Cs4Mg3CoF12 (R-3m)

The starting structure is that of Cs4CaMg3F12 (R-3m), with the Mg on one of its sites replaced by Co, and Ca replaced by Mg.

Method
VASP relaxed the atoms and the lattice in PBE+U, with PBE PAW potentials (F, Mg, Co, Cs_sv), a 520 eV cutoff, Gaussian smearing of 0.05 eV, U = 3.32 eV on Co d and 4×4×4 k-points along the computed cell's own vectors. r2SCAN was run once at that geometry, with no U, from the same starting spins. The spins are collinear and spin–orbit coupling is left out, so no moment has an orbital part. An atom's moment is the part within a sphere round it, so the atoms' moments needn't add up to the cell's. In a test, such moments on V to Ni lay typically 0.2 to 0.4 μB from measured ordered moments.

Computing times, on virtual CPUs of a shared server
Method | k-points | Work | Runs | Total CPU time
PBE+U (VASP) | 4×4×4 | 1 cell of 20 atoms, relaxed | 9 | 14 h
r2SCAN (VASP) | 4×4×4 | 1 cell of 20 atoms, fixed geometry | 1 | 5.5 h
A total includes any relaxation, mostly from another method's geometry, and further runs for band edges, spin states, other properties or references, whose cells and meshes can differ.

The PBE+U formation energy is against the pure elements, each relaxed by the same method but with no U on Co. It includes the fitted corrections of Wang et al. (2021) that the Materials Project uses: −0.462 eV for each F and −1.638 eV for each Co. In a test on known compounds, such values lay typically 0.05 eV per atom from measured enthalpies, and over 0.18 in one case of ten. It doesn't show whether the crystal is stable against other compounds.

Structure
The crystal is trigonal, R-3m (No. 166, hexagonal axes), with a = 6.174 Å, c = 29.943 Å. These and the sites are of the conventional cell, and the computed one has 20 atoms.

Element | Site | Position | Spin moment in PBE+U (μB) | Spin moment in r2SCAN (μB)
F | 18h | 0.1658, 0.3315, 0.0387 | 0.00 | 0.00
F | 18h | 0.0508, 0.5254, 0.1202 | 0.03 | 0.04
Mg | 6c | 0, 0, 0.4059 | 0.00 | 0.00
Mg | 3a | 0, 0, 0 | 0.00 | 0.00
Co | 3b | 0, 0, 1/2 | 2.77 | 2.74
Cs | 6c | 0, 0, 0.1298 | 0.00 | 0.00
Cs | 6c | 0, 0, 0.2855 | 0.00 | 0.00

Results
Property | Method and value
Net spin moment of the 20-atom cell | PBE+U gives 3.00 μB, r2SCAN gives 3.00 μB
Formation energy | PBE+U gives −3.283 eV/atom
Volume | PBE+U gives 16.47 Å³ per atom

In PBE+U the state given has parallel spins, and a gap at the computed k-points. Its spins started with sizes of 4 μB on Co. The crystal was relaxed from a start with parallel spins. No other order was tried, so the true one is left open. While the symmetry was kept, the lowest of these states had partly filled d levels and no gap. So it was relaxed again with no symmetry, which lets the d orbitals fill otherwise. That lowered it by 46 meV per atom, and gave the structure and values here. The orders weren't compared again. Any distortions of under 0.02 Å were then averaged out.